Relaxed structures: Pd4S

In Pd4S, a fraction x of the S atoms was replaced by Te. Every composition used one cell of 10 atoms with 2 of these sites, and the atoms and the lattice relaxed.

Pd4S (P-421c), relaxed in r2SCAN (our DFT code):
{"group": "P-42_1c", "cell": {"a": 5.15, "c": 5.616}, "sites": [["Pd", "8e", 0.1481, 0.2676, 0.3423], ["S", "2a", 0, 0, 0]]}

Pd4S (P-421c), relaxed in rev-vdW-DF2 (VASP):
{"group": "P-42_1c", "cell": {"a": 5.152, "c": 5.6}, "sites": [["Pd", "8e", 0.1439, 0.2677, 0.3428], ["S", "2a", 0, 0, 0]]}

Pd4S (P-421c), relaxed in rSCAN (VASP):
{"group": "P-42_1c", "cell": {"a": 5.148, "c": 5.614}, "sites": [["Pd", "8e", 0.148, 0.2673, 0.3421], ["S", "2a", 0, 0, 0]]}

Pd4S (P-421c), relaxed in TM (VASP):
{"group": "P-42_1c", "cell": {"a": 5.114, "c": 5.563}, "sites": [["Pd", "8e", 0.1452, 0.2672, 0.3422], ["S", "2a", 0, 0, 0]]}

Pd4S (P-421c), relaxed in HISS (our DFT code):
{"group": "P-42_1c", "cell": {"a": 5.103, "c": 5.696}, "sites": [["Pd", "8e", 0.1598, 0.2736, 0.3459], ["S", "2a", 0, 0, 0]]}

Pd4S (P-421c), relaxed in HSE06 (our DFT code):
{"group": "P-42_1c", "cell": {"a": 5.116, "c": 5.661}, "sites": [["Pd", "8e", 0.1559, 0.2712, 0.3447], ["S", "2a", 0, 0, 0]]}

Pd8TeS (P-4), relaxed in PBEsol (our DFT code):
{"group": "P-4", "cell": {"a": 5.233, "c": 5.675}, "sites": [["Pd", "4h", 0.1353, 0.2789, 0.3579], ["Pd", "4h", 0.2439, 0.3826, 0.8349], ["S", "1d", 0.5, 0.5, 0.5], ["Te", "1a", 0, 0, 0]]}

Pd8TeS (P-4), relaxed in rev-vdW-DF2 (VASP):
{"group": "P-4", "cell": {"a": 5.291, "c": 5.717}, "sites": [["Pd", "4h", 0.1338, 0.2793, 0.3583], ["Pd", "4h", 0.2424, 0.3838, 0.8364], ["S", "1d", 0.5, 0.5, 0.5], ["Te", "1a", 0, 0, 0]]}

Pd8TeS (P-4), relaxed in rSCAN (VASP):
{"group": "P-4", "cell": {"a": 5.286, "c": 5.726}, "sites": [["Pd", "4h", 0.1363, 0.2786, 0.3559], ["Pd", "4h", 0.2436, 0.3798, 0.8348], ["S", "1d", 0.5, 0.5, 0.5], ["Te", "1a", 0, 0, 0]]}

Pd8TeS (P-4), relaxed in TM (VASP):
{"group": "P-4", "cell": {"a": 5.245, "c": 5.68}, "sites": [["Pd", "4h", 0.1348, 0.2783, 0.3561], ["Pd", "4h", 0.2427, 0.3816, 0.8354], ["S", "1d", 0.5, 0.5, 0.5], ["Te", "1a", 0, 0, 0]]}

Pd8TeS (P-4), relaxed in HISS (our DFT code):
{"group": "P-4", "cell": {"a": 5.268, "c": 5.71}, "sites": [["Pd", "4h", 0.1432, 0.28, 0.3517], ["Pd", "4h", 0.2427, 0.3723, 0.8329], ["S", "1d", 0.5, 0.5, 0.5], ["Te", "1a", 0, 0, 0]]}

Pd8TeS (P-4), relaxed in HSE06 (our DFT code):
{"group": "P-4", "cell": {"a": 5.277, "c": 5.71}, "sites": [["Pd", "4h", 0.1409, 0.2798, 0.3532], ["Pd", "4h", 0.243, 0.3753, 0.8333], ["S", "1d", 0.5, 0.5, 0.5], ["Te", "1a", 0, 0, 0]]}

Pd4Te (P-421c), relaxed in PBEsol (our DFT code):
{"group": "P-42_1c", "cell": {"a": 5.391, "c": 5.734}, "sites": [["Pd", "8e", 0.1079, 0.2719, 0.3547], ["Te", "2a", 0, 0, 0]]}

Pd4Te (P-421c), relaxed in rev-vdW-DF2 (VASP):
{"group": "P-42_1c", "cell": {"a": 5.468, "c": 5.737}, "sites": [["Pd", "8e", 0.1069, 0.2736, 0.3566], ["Te", "2a", 0, 0, 0]]}

Pd4Te (P-421c), relaxed in TM (VASP):
{"group": "P-42_1c", "cell": {"a": 5.39, "c": 5.749}, "sites": [["Pd", "8e", 0.109, 0.2716, 0.3532], ["Te", "2a", 0, 0, 0]]}

Pd4Te (P-421c), relaxed in HSE06 (our DFT code):
{"group": "P-42_1c", "cell": {"a": 5.422, "c": 5.795}, "sites": [["Pd", "8e", 0.1143, 0.2715, 0.3498], ["Te", "2a", 0, 0, 0]]}
